Relaxed structures: CuZr2Sb3

In CuZr2Sb3, a fraction x of the Cu atoms was replaced by Li. Every composition used one cell of 12 atoms with 2 of these sites, and the atoms and the lattice relaxed.

CuZr2Sb3 (P-4m2), relaxed in PBEsol (VASP):
{"group": "P-4m2", "cell": {"a": 3.87, "c": 8.575}, "sites": [["Cu", "1a", 0, 0, 0], ["Sb", "1b", 0.5, 0.5, 0], ["Sb", "2g", 0, 0.5, 0.3811], ["Zr", "2g", 0, 0.5, 0.7386]]}

CuZr2Sb3 (P-4m2), relaxed in SCAN (VASP):
{"group": "P-4m2", "cell": {"a": 3.885, "c": 8.618}, "sites": [["Cu", "1a", 0, 0, 0], ["Sb", "1b", 0.5, 0.5, 0], ["Sb", "2g", 0, 0.5, 0.3815], ["Zr", "2g", 0, 0.5, 0.7387]]}

CuZr2Sb3 (P-4m2), relaxed in LDA (SIESTA):
{"group": "P-4m2", "cell": {"a": 3.865, "c": 8.503}, "sites": [["Cu", "1a", 0, 0, 0], ["Sb", "1b", 0.5, 0.5, 0], ["Sb", "2g", 0, 0.5, 0.3779], ["Zr", "2g", 0, 0.5, 0.7383]]}

LiCuZr4Sb6 (I-42m), relaxed in SCAN (VASP):
{"group": "I-42m", "cell": {"a": 5.566, "c": 17.15}, "sites": [["Cu", "2b", 0, 0, 0.5], ["Li", "2a", 0, 0, 0], ["Sb", "4c", 0, 0.5, 0], ["Sb", "8i", 0.2417, 0.2417, 0.1872], ["Zr", "8i", 0.2384, 0.2384, 0.3666]]}

LiCuZr4Sb6 (I-42m), relaxed in LDA (SIESTA):
{"group": "I-42m", "cell": {"a": 5.519, "c": 16.954}, "sites": [["Cu", "2b", 0, 0, 0.5], ["Li", "2a", 0, 0, 0], ["Sb", "4c", 0, 0.5, 0], ["Sb", "8i", 0.2418, 0.2418, 0.1866], ["Zr", "8i", 0.2392, 0.2392, 0.367]]}

LiZr2Sb3 (P-4m2), relaxed in PBEsol (VASP):
{"group": "P-4m2", "cell": {"a": 3.965, "c": 8.464}, "sites": [["Li", "1a", 0, 0, 0], ["Sb", "1b", 0.5, 0.5, 0], ["Sb", "2g", 0, 0.5, 0.3665], ["Zr", "2g", 0, 0.5, 0.7281]]}

LiZr2Sb3 (P-4m2), relaxed in SCAN (VASP):
{"group": "P-4m2", "cell": {"a": 3.998, "c": 8.482}, "sites": [["Li", "1a", 0, 0, 0], ["Sb", "1b", 0.5, 0.5, 0], ["Sb", "2g", 0, 0.5, 0.3648], ["Zr", "2g", 0, 0.5, 0.7264]]}

LiZr2Sb3 (P-4m2), relaxed in LDA (SIESTA):
{"group": "P-4m2", "cell": {"a": 3.949, "c": 8.434}, "sites": [["Li", "1a", 0, 0, 0], ["Sb", "1b", 0.5, 0.5, 0], ["Sb", "2g", 0, 0.5, 0.3658], ["Zr", "2g", 0, 0.5, 0.7278]]}
